Relaxed structures: CaPdBi

Films of CaPdBi with (100) faces were cut to different thicknesses. Each has the bulk's composition, and bare surfaces. Indices refer to the conventional cell of the ordered crystal (Pnma). The in-plane lattice was held at the bulk's, and all atoms relaxed.

CaPdBi (Pnma), relaxed in r2SCAN:
{"group": "Pnma", "cell": {"a": 7.506, "b": 4.749, "c": 8.147}, "sites": [["Bi", "4c", 0.1988, 0.25, 0.4069], ["Ca", "4c", 0.0063, 0.25, 0.7951], ["Pd", "4c", 0.1896, 0.75, 0.5798]]}

CaPdBi (Pnma), relaxed in PBEsol:
{"group": "Pnma", "cell": {"a": 7.398, "b": 4.714, "c": 8.088}, "sites": [["Bi", "4c", 0.1959, 0.25, 0.4078], ["Ca", "4c", 0.0068, 0.25, 0.7964], ["Pd", "4c", 0.1933, 0.75, 0.5811]]}

The (100) surface of CaPdBi (Pnma), 3.7 Å film, relaxed in r2SCAN:
6
Lattice="4.7489 0 0 0 8.1458 0 0 0 15.8968" pbc="T T F"
Bi 3.562 6.706 6.501
Ca 3.562 2.112 7.137
Pd 1.187 8.127 7.075
Pd 3.562 0.019 8.822
Ca 1.187 6.034 8.76
Bi 1.187 1.44 9.396

The (100) surface of CaPdBi (Pnma), 3.7 Å film, relaxed in PBEsol:
6
Lattice="4.7146 0 0 0 8.0882 0 0 0 15.8968" pbc="T T F"
Bi 3.536 6.687 6.488
Ca 3.536 2.09 7.139
Pd 1.179 8.083 7.073
Pd 3.536 0.005 8.824
Ca 1.179 5.998 8.758
Bi 1.179 1.402 9.408

The (100) surface of CaPdBi (Pnma), 7.4 Å film, relaxed in r2SCAN:
12
Lattice="4.7489 0 0 0 8.1458 0 0 0 19.5953" pbc="T T F"
Bi 3.562 7.647 6.227
Pd 1.187 0.346 7.314
Ca 1.187 5.806 7.671
Ca 3.562 2.175 8.033
Pd 3.562 7.642 9.192
Bi 3.562 4.893 9.614
Bi 1.187 0.82 9.981
Pd 1.187 3.569 10.403
Ca 1.187 6.248 11.563
Ca 3.562 1.733 11.925
Pd 3.562 4.419 12.281
Bi 1.187 3.574 13.368

The (100) surface of CaPdBi (Pnma), 7.4 Å film, relaxed in PBEsol:
12
Lattice="4.7146 0 0 0 8.0882 0 0 0 19.5953" pbc="T T F"
Bi 3.536 7.56 6.264
Pd 1.179 0.344 7.32
Ca 1.179 5.749 7.712
Ca 3.536 2.184 8.01
Pd 3.536 7.601 9.176
Bi 3.536 4.87 9.628
Bi 1.179 0.826 9.967
Pd 1.179 3.557 10.419
Ca 1.179 6.228 11.586
Ca 3.536 1.705 11.883
Pd 3.536 4.389 12.275
Bi 1.179 3.516 13.331

The (100) surface of CaPdBi (Pnma), 11.1 Å film, relaxed in r2SCAN:
18
Lattice="4.7489 0 0 0 8.1458 0 0 0 23.2938" pbc="T T F"
Bi 3.562 7.632 6.065
Pd 1.187 0.332 7.101
Ca 1.187 5.768 7.668
Ca 3.562 2.191 7.865
Pd 3.562 7.573 8.899
Pd 1.187 3.354 9.559
Bi 3.562 4.827 9.684
Bi 1.187 0.6 9.807
Ca 1.187 5.96 11.638
Ca 3.562 2.186 11.655
Bi 3.562 7.546 13.487
Bi 1.187 3.319 13.609
Pd 3.562 4.792 13.735
Pd 1.187 0.573 14.395
Ca 1.187 5.955 15.429
Ca 3.562 2.378 15.626
Pd 3.562 7.813 16.193
Bi 1.187 0.514 17.229

The (100) surface of CaPdBi (Pnma), 11.1 Å film, relaxed in PBEsol:
18
Lattice="4.7146 0 0 0 8.0882 0 0 0 23.2938" pbc="T T F"
Bi 3.536 7.554 6.164
Pd 1.179 0.334 7.181
Ca 1.179 5.716 7.749
Ca 3.536 2.188 7.924
Pd 3.536 7.514 8.976
Pd 1.179 3.341 9.626
Bi 3.536 4.804 9.77
Bi 1.179 0.603 9.871
Ca 3.536 2.144 11.646
Ca 1.179 5.944 11.648
Bi 3.536 7.485 13.423
Bi 1.179 3.284 13.524
Pd 3.536 4.747 13.667
Pd 1.179 0.575 14.317
Ca 1.179 5.9 15.37
Ca 3.536 2.372 15.544
Pd 3.536 7.754 16.112
Bi 1.179 0.535 17.13

The (100) surface of CaPdBi (Pnma), 14.8 Å film, relaxed in r2SCAN:
24
Lattice="4.7489 0 0 0 8.1458 0 0 0 26.9923" pbc="T T F"
Bi 3.562 7.516 6.139
Pd 1.187 0.323 7.036
Ca 3.562 2.246 7.921
Ca 1.187 5.798 7.881
Pd 3.562 7.569 8.996
Bi 1.187 0.726 9.701
Pd 1.187 3.47 9.919
Bi 3.562 4.893 10.028
Ca 3.562 1.782 11.646
Ca 1.187 6.397 11.721
Pd 3.562 4.786 13.044
Bi 1.187 3.369 13.09
Pd 1.187 0.713 13.948
Bi 3.562 7.442 13.902
Ca 3.562 2.324 15.272
Ca 1.187 5.855 15.346
Bi 1.187 0.82 16.964
Pd 3.562 7.543 17.074
Bi 3.562 4.799 17.291
Pd 1.187 3.496 17.996
Ca 3.562 1.725 19.112
Ca 1.187 6.319 19.071
Pd 3.562 4.396 19.956
Bi 1.187 3.443 20.853

The (100) surface of CaPdBi (Pnma), 14.8 Å film, relaxed in PBEsol:
24
Lattice="4.7146 0 0 0 8.0882 0 0 0 26.9923" pbc="T T F"
Bi 3.536 7.435 6.261
Pd 1.179 0.317 7.135
Ca 3.536 2.237 7.999
Ca 1.179 5.745 7.982
Pd 3.536 7.513 9.097
Bi 1.179 0.727 9.784
Pd 1.179 3.451 10.017
Bi 3.536 4.864 10.126
Ca 3.536 1.752 11.68
Ca 1.179 6.371 11.766
Bi 1.179 3.353 13.052
Pd 3.536 4.764 13.096
Pd 1.179 0.72 13.896
Bi 3.536 7.398 13.941
Ca 3.536 2.327 15.226
Ca 1.179 5.797 15.312
Bi 1.179 0.82 16.866
Pd 3.536 7.495 16.975
Bi 3.536 4.771 17.208
Pd 1.179 3.469 17.895
Ca 3.536 1.701 19.011
Ca 1.179 6.281 18.993
Pd 3.536 4.361 19.857
Bi 1.179 3.391 20.731
